Relaxed structures: Sn2GeSe3

The Ge and Sn atoms of Sn2GeSe3 were arranged in different patterns on the sites that they share. All patterns used one cell of 12 atoms with 6 of these sites, and the atoms and the lattice relaxed.

Sn2GeSe3 (C2/m), Immm order, relaxed in r2SCAN (VASP):
{"group": "C2/m", "cell": {"a": 7.211, "b": 12.508, "c": 4.151, "beta": 125.13}, "sites": [["Ge", "2a", 0, 0, 0], ["Se", "2d", 0, 0.5, 0.5], ["Se", "4h", 0, 0.156, 0.5], ["Sn", "4g", 0, 0.3323, 0]]}

Sn2GeSe3 (C2/m), Immm order, relaxed in PBEsol (GPAW):
{"group": "C2/m", "cell": {"a": 7.123, "b": 12.359, "c": 4.1, "beta": 125.11}, "sites": [["Ge", "2a", 0, 0, 0], ["Se", "2d", 0, 0.5, 0.5], ["Se", "4h", 0, 0.1555, 0.5], ["Sn", "4g", 0, 0.3315, 0]]}

Sn2GeSe3 (C2/c), unstable to distortion according to a learned potential, relaxed in PBEsol (GPAW):
{"group": "C2/c", "cell": {"a": 7.153, "b": 12.31, "c": 7.117, "beta": 109.3}, "sites": [["Ge", "4e", 0, 0.0813, 0.75], ["Se", "4c", 0.25, 0.25, 0], ["Se", "8f", 0.2324, 0.078, 0.4957], ["Sn", "4e", 0, 0.2506, 0.25], ["Sn", "4e", 0, 0.4155, 0.75]]}

Sn2GeSe3 (C2/m), C2/m order, unstable to distortion according to a learned potential, relaxed in PBEsol (GPAW):
{"group": "C2/m", "cell": {"a": 7.125, "b": 12.302, "c": 7.132, "beta": 109.39}, "sites": [["Ge", "4g", 0, 0.3349, 0], ["Se", "4i", 0.233, 0.5, 0.2336], ["Se", "8j", 0.2479, 0.3279, 0.7605], ["Sn", "2a", 0, 0, 0], ["Sn", "2d", 0, 0.5, 0.5], ["Sn", "4h", 0, 0.1654, 0.5]]}
